Relaxed structures: WMoS4

In WMoS4, every Mo atom was replaced by V, Zr or Hf. Each began in the structure of WMoS4, and the atoms and the lattice relaxed within its symmetry.

WMoS4 (Cmm2), relaxed in r2SCAN+D3(BJ) (VASP):
{"group": "Cmm2", "cell": {"a": 3.178, "b": 12.525, "c": 5.484}, "sites": [["Mo", "2b", 0, 0.5, 0.5023], ["S", "4e", 0, 0.1243, 0.6681], ["S", "4e", 0, 0.3759, 0.1672], ["W", "2a", 0, 0, 0.0001]]}

WMoS4 (Cmm2), relaxed in rev-vdW-DF2 (VASP):
{"group": "Cmm2", "cell": {"a": 3.178, "b": 12.539, "c": 5.482}, "sites": [["Mo", "2b", 0, 0.5, 0.4978], ["S", "4e", 0, 0.1254, 0.3322], ["S", "4e", 0, 0.3747, 0.8325], ["W", "2a", 0, 0, 0.9997]]}

WMoS4 (Cmm2), relaxed in vdW-DF3-opt1 (Quantum ESPRESSO):
{"group": "Cmm2", "cell": {"a": 3.168, "b": 12.478, "c": 5.466}, "sites": [["Mo", "2b", 0, 0.5, 0.4979], ["S", "4e", 0, 0.1257, 0.3324], ["S", "4e", 0, 0.3743, 0.8323], ["W", "2a", 0, 0, 0.9997]]}

WMoS4 (Cmm2), relaxed in optB88-vdW (SIESTA):
{"group": "Cmm2", "cell": {"a": 3.213, "b": 12.578, "c": 5.542}, "sites": [["Mo", "2b", 0, 0.5, 0.4977], ["S", "4e", 0, 0.1258, 0.3318], ["S", "4e", 0, 0.3744, 0.8328], ["W", "2a", 0, 0, 0]]}

WVS4 (Cmm2), unstable to distortion according to a learned potential, relaxed in rev-vdW-DF2 (VASP):
{"group": "Cmm2", "cell": {"a": 3.178, "b": 12.078, "c": 5.489}, "sites": [["S", "4e", 0, 0.125, 0.6608], ["S", "4e", 0, 0.3736, 0.174], ["V", "2b", 0, 0.5, 0.5049], ["W", "2a", 0, 0, 0.9984]]}

WVS4 (Cmm2), unstable to distortion according to a learned potential, relaxed in vdW-DF3-opt1 (Quantum ESPRESSO):
{"group": "Cmm2", "cell": {"a": 3.167, "b": 11.993, "c": 5.47}, "sites": [["S", "4e", 0, 0.1256, 0.6603], ["S", "4e", 0, 0.373, 0.1746], ["V", "2b", 0, 0.5, 0.5048], ["W", "2a", 0, 0, 0.9984]]}

WVS4 (Cmm2), unstable to distortion according to a learned potential, relaxed in optB88-vdW (SIESTA):
{"group": "Cmm2", "cell": {"a": 3.213, "b": 12.21, "c": 5.552}, "sites": [["S", "4e", 0, 0.1249, 0.3382], ["S", "4e", 0, 0.3741, 0.827], ["V", "2b", 0, 0.5, 0.4949], ["W", "2a", 0, 0, 0.0018]]}

WZrS4 (Cmm2), unstable to distortion according to a learned potential, relaxed in rev-vdW-DF2 (VASP):
{"group": "Cmm2", "cell": {"a": 3.328, "b": 12.326, "c": 5.87}, "sites": [["S", "4e", 0, 0.1307, 0.3171], ["S", "4e", 0, 0.3755, 0.8492], ["W", "2a", 0, 0, 0.0049], ["Zr", "2b", 0, 0.5, 0.4896]]}

WZrS4 (Cmm2), unstable to distortion according to a learned potential, relaxed in vdW-DF3-opt1 (Quantum ESPRESSO):
{"group": "Cmm2", "cell": {"a": 3.316, "b": 12.228, "c": 5.849}, "sites": [["S", "4e", 0, 0.1317, 0.6827], ["S", "4e", 0, 0.3748, 0.1511], ["W", "2a", 0, 0, 0.9948], ["Zr", "2b", 0, 0.5, 0.5107]]}

WZrS4 (Cmm2), unstable to distortion according to a learned potential, relaxed in optB88-vdW (SIESTA):
{"group": "Cmm2", "cell": {"a": 3.371, "b": 12.376, "c": 5.918}, "sites": [["S", "4e", 0, 0.1304, 0.6822], ["S", "4e", 0, 0.3752, 0.1515], ["W", "2a", 0, 0, 0.9957], ["Zr", "2b", 0, 0.5, 0.51]]}

WHfS4 (Cmm2), unstable to distortion according to a learned potential, relaxed in rev-vdW-DF2 (VASP):
{"group": "Cmm2", "cell": {"a": 3.311, "b": 12.331, "c": 5.834}, "sites": [["Hf", "2b", 0, 0.5, 0.5072], ["S", "4e", 0, 0.1293, 0.6801], ["S", "4e", 0, 0.375, 0.1534], ["W", "2a", 0, 0, 0.9988]]}

WHfS4 (Cmm2), unstable to distortion according to a learned potential, relaxed in vdW-DF3-opt1 (Quantum ESPRESSO):
{"group": "Cmm2", "cell": {"a": 3.3, "b": 12.228, "c": 5.813}, "sites": [["Hf", "2b", 0, 0.5, 0.4932], ["S", "4e", 0, 0.1301, 0.3199], ["S", "4e", 0, 0.3741, 0.8466], ["W", "2a", 0, 0, 0.0007]]}

WHfS4 (Cmm2), unstable to distortion according to a learned potential, relaxed in optB88-vdW (SIESTA):
{"group": "Cmm2", "cell": {"a": 3.35, "b": 12.391, "c": 5.882}, "sites": [["Hf", "2b", 0, 0.5, 0.4918], ["S", "4e", 0, 0.1292, 0.3209], ["S", "4e", 0, 0.375, 0.8458], ["W", "2a", 0, 0, 0.0018]]}

WVS4 (Cmm2), held on the lattice of WMoS4, relaxed in r2SCAN+D3(BJ) (VASP):
{"group": "Cmm2", "cell": {"a": 3.177, "b": 12.529, "c": 5.484}, "sites": [["S", "4e", 0, 0.1202, 0.3391], ["S", "4e", 0, 0.3794, 0.8262], ["V", "2b", 0, 0.5, 0.4923], ["W", "2a", 0, 0, 0.004]]}

WVS4 (Cmm2), held on the lattice of WMoS4, relaxed in rev-vdW-DF2 (VASP):
{"group": "Cmm2", "cell": {"a": 3.178, "b": 12.539, "c": 5.482}, "sites": [["S", "4e", 0, 0.1209, 0.6609], ["S", "4e", 0, 0.3778, 0.1739], ["V", "2b", 0, 0.5, 0.5055], ["W", "2a", 0, 0, 0.998]]}

WVS4 (Cmm2), held on the lattice of WMoS4, relaxed in vdW-DF3-opt1 (Quantum ESPRESSO):
{"group": "Cmm2", "cell": {"a": 3.168, "b": 12.478, "c": 5.466}, "sites": [["S", "4e", 0, 0.1212, 0.6604], ["S", "4e", 0, 0.3775, 0.1744], ["V", "2b", 0, 0.5, 0.5053], ["W", "2a", 0, 0, 0.9981]]}

WVS4 (Cmm2), held on the lattice of WMoS4, relaxed in optB88-vdW (SIESTA):
{"group": "Cmm2", "cell": {"a": 3.213, "b": 12.577, "c": 5.542}, "sites": [["S", "4e", 0, 0.1217, 0.3381], ["S", "4e", 0, 0.3773, 0.8271], ["V", "2b", 0, 0.5, 0.4946], ["W", "2a", 0, 0, 0.0019]]}
